Relaxed structures: Mg3CdHfO6

In Mg3CdHfO6, every Mg atom was replaced by Cu or Zn. Each began in the structure of Mg3CdHfO6, and the atoms and the lattice relaxed within its symmetry.

Cu3CdHfO6 (R3m), spin-polarized, unstable to distortion according to a learned potential, relaxed in PBEsol (VASP):
{"group": "R3m", "cell": {"a": 3.421, "c": 41.435}, "sites": [["Cd", "3a", 0, 0, 0.9989], ["Cu", "3a", 0, 0, 0.2616], ["Cu", "3a", 0, 0, 0.7364], ["Cu", "3a", 0, 0, 0.8717], ["Hf", "3a", 0, 0, 0.1374], ["O", "3a", 0, 0, 0.0886], ["O", "3a", 0, 0, 0.1861], ["O", "3a", 0, 0, 0.306], ["O", "3a", 0, 0, 0.6926], ["O", "3a", 0, 0, 0.8039], ["O", "3a", 0, 0, 0.9168]]}

Zn3CdHfO6 (R3m), relaxed in PBEsol (VASP):
{"group": "R3m", "cell": {"a": 3.406, "c": 42.997}, "sites": [["Cd", "3a", 0, 0, 0.9995], ["Hf", "3a", 0, 0, 0.1368], ["O", "3a", 0, 0, 0.0898], ["O", "3a", 0, 0, 0.1855], ["O", "3a", 0, 0, 0.307], ["O", "3a", 0, 0, 0.6935], ["O", "3a", 0, 0, 0.8049], ["O", "3a", 0, 0, 0.9137], ["Zn", "3a", 0, 0, 0.2635], ["Zn", "3a", 0, 0, 0.7358], ["Zn", "3a", 0, 0, 0.8699]]}
